Relaxed structures: Cd7S6Se

One point defect at a time was put into Cd7S6Se: S vacancy (site 4 of 6); H interstitial. The perfect cell has 42 atoms. Its lattice was held, and the atoms relaxed.

A neutral S vacancy (site 4 of 6) in Cd7S6Se (R3m), 42-atom cell, relaxed in r2SCAN:
41
Lattice="6.2716 -3.6209 0 -6.2716 -3.6209 0 2.0905 -1.207 -23.9134" pbc="T T T"
S -2.081 -3.628 -23.117
S 2.088 -3.62 -23.136
S 6.268 -3.621 -23.136
Cd -2.012 -3.668 -20.557
Cd 6.292 -3.659 -20.584
Cd 2.132 -3.622 -20.584
Se 2.141 -6.065 -19.595
Se 4.223 -2.458 -19.488
Se 0.058 -2.43 -19.488
Cd 2.24 -6.123 -16.96
Cd 4.237 -2.54 -16.8
Cd 0.136 -2.401 -16.8
S 0.104 -4.889 -16.129
S 4.263 -4.954 -15.909
S -4.032 -4.838 -15.909
Cd 0.469 -5.1 -13.674
Cd 4.153 -5.311 -13.303
Cd -3.778 -4.564 -13.303
S 6.298 -3.768 -12.769
S 2.23 -3.572 -12.769
Cd -2.287 -3.508 -10.805
Cd -0.13 -7.163 -10.218
Cd 1.956 -3.549 -10.218
S -2.219 -5.843 -9.556
S -0.231 -2.4 -9.556
S 2.012 -5.991 -9.482
Cd -2.188 -5.927 -6.988
Cd -0.143 -2.385 -6.988
Cd 2.025 -5.998 -6.93
S -0.081 -4.782 -6.085
S 4.091 -4.736 -6.096
S 1.965 -1.177 -6.096
Cd -0.05 -4.8 -3.526
Cd 4.136 -4.79 -3.533
Cd 2.034 -1.189 -3.533
S -2.144 -3.591 -2.669
S -0.044 -7.213 -2.648
S 2.043 -3.599 -2.648
Cd 0.003 -7.237 -0.086
Cd -2.094 -3.62 -0.106
Cd 2.087 -3.628 -0.086

A neutral S vacancy (site 4 of 6) in Cd7S6Se (R3m), 42-atom cell, relaxed in PBEsol:
41
Lattice="6.2145 -3.5879 0 -6.2145 -3.5879 0 2.0715 -1.196 -23.6982" pbc="T T T"
S -2.063 -3.594 -22.909
S 2.068 -3.587 -22.93
S 6.211 -3.587 -22.93
Cd -1.997 -3.632 -20.373
Cd 2.109 -3.587 -20.402
Cd 6.231 -3.623 -20.402
Se 2.118 -6.008 -19.414
Se 0.054 -2.405 -19.309
Se 4.181 -2.434 -19.309
Cd 2.22 -6.067 -16.8
Cd 4.197 -2.518 -16.643
Cd 0.135 -2.378 -16.643
S 0.103 -4.845 -15.986
S 4.224 -4.909 -15.758
S -3.995 -4.794 -15.758
Cd 0.471 -5.057 -13.551
Cd 4.107 -5.268 -13.177
Cd -3.743 -4.513 -13.177
S 6.239 -3.742 -12.655
S 2.216 -3.534 -12.655
Cd -2.27 -3.475 -10.708
Cd -0.131 -7.096 -10.13
Cd 1.936 -3.516 -10.13
S -2.201 -5.787 -9.474
S -0.233 -2.378 -9.474
S 1.993 -5.936 -9.399
Cd -2.165 -5.875 -6.928
Cd 2.01 -5.946 -6.869
Cd -0.139 -2.365 -6.928
S -0.077 -4.741 -6.033
S 4.057 -4.693 -6.044
S 1.949 -1.169 -6.044
Cd -0.047 -4.758 -3.496
Cd 4.101 -4.748 -3.504
Cd 2.018 -1.18 -3.504
S -0.041 -7.149 -2.626
S -2.122 -3.56 -2.647
S 2.027 -3.568 -2.626
Cd 0.003 -7.171 -0.086
Cd -2.076 -3.587 -0.107
Cd 2.068 -3.595 -0.086

A neutral H interstitial in Cd7S6Se (R3m), 42-atom cell, relaxed in r2SCAN:
43
Lattice="6.2716 -3.6209 0 -6.2716 -3.6209 0 2.0905 -1.207 -23.9134" pbc="T T T"
S 0.001 -7.221 -23.241
S -2.097 -3.609 -23.209
S 2.098 -3.61 -23.209
Cd 0 -7.225 -20.743
Cd -2.153 -3.612 -20.698
Cd 2.154 -3.612 -20.698
Se 0.001 -2.421 -19.748
Se -2.061 -6.014 -19.634
Se 2.062 -6.015 -19.634
Cd 6.272 -5.354 -17.275
Cd 2.245 -6.054 -17.025
Cd 4.026 -2.434 -17.025
H -0.001 -3.87 -16.333
S 0 -5.169 -15.951
S -4.17 -4.781 -16.045
S 4.171 -4.781 -16.045
Cd 4.188 -4.841 -13.47
Cd 2.083 -1.22 -13.47
Cd 0 -4.856 -13.33
S 6.272 -3.661 -12.653
S -2.1 -3.63 -12.69
S 2.099 -3.63 -12.691
Cd -2.097 -3.625 -10.125
Cd 2.097 -3.626 -10.125
Cd 6.272 -3.644 -10.093
S 2.089 -6.039 -9.341
S 0 -2.437 -9.334
S 4.182 -2.418 -9.342
Cd -2.092 -6.033 -6.794
Cd 2.091 -6.034 -6.792
Cd 0.002 -2.42 -6.786
S 0 -4.832 -5.997
S 4.183 -4.827 -6.005
S 2.09 -1.206 -6
Cd -4.178 -4.82 -3.463
Cd -0.002 -4.822 -3.46
Cd 4.181 -4.82 -3.47
S 0.001 -7.237 -2.659
S -2.09 -3.61 -2.654
S 2.091 -3.615 -2.661
Cd 0.003 -7.235 -0.135
Cd -2.09 -3.592 -0.127
Cd 2.089 -3.613 -0.136

A neutral H interstitial in Cd7S6Se (R3m), 42-atom cell, relaxed in PBEsol:
43
Lattice="6.2145 -3.5879 0 -6.2145 -3.5879 0 2.0715 -1.196 -23.6982" pbc="T T T"
S 0 -7.157 -23.031
S -2.078 -3.577 -22.999
S 2.079 -3.577 -22.999
Cd 0 -7.164 -20.555
Cd -2.137 -3.574 -20.512
Cd 2.138 -3.574 -20.511
Se 0.001 -2.402 -19.567
Se -2.039 -5.955 -19.457
Se 2.04 -5.956 -19.457
Cd 0.001 -1.74 -17.105
Cd 2.214 -6.011 -16.869
Cd 4 -2.425 -16.868
H -0.002 -3.83 -16.229
S 4.127 -4.751 -15.899
S -4.126 -4.75 -15.899
S 0 -5.137 -15.808
Cd 4.151 -4.792 -13.348
Cd 2.063 -1.204 -13.348
Cd 0 -4.803 -13.225
S -2.081 -3.593 -12.576
S 2.081 -3.593 -12.576
S 6.215 -3.62 -12.541
Cd -2.076 -3.588 -10.034
Cd 2.076 -3.589 -10.035
Cd 6.215 -3.604 -10.005
S 2.071 -5.98 -9.256
S 4.143 -2.392 -9.257
S 0 -2.408 -9.249
Cd -2.073 -5.975 -6.732
Cd 2.072 -5.976 -6.73
Cd 0.002 -2.394 -6.724
S -4.143 -4.78 -5.944
S 0 -4.785 -5.941
S 4.144 -4.78 -5.949
Cd -4.14 -4.776 -3.43
Cd -0.002 -4.778 -3.427
Cd 4.143 -4.776 -3.436
S 0.001 -7.171 -2.634
S -2.071 -3.577 -2.628
S 2.072 -3.582 -2.635
Cd 0.003 -7.17 -0.131
Cd -2.071 -3.562 -0.123
Cd 2.069 -3.581 -0.132
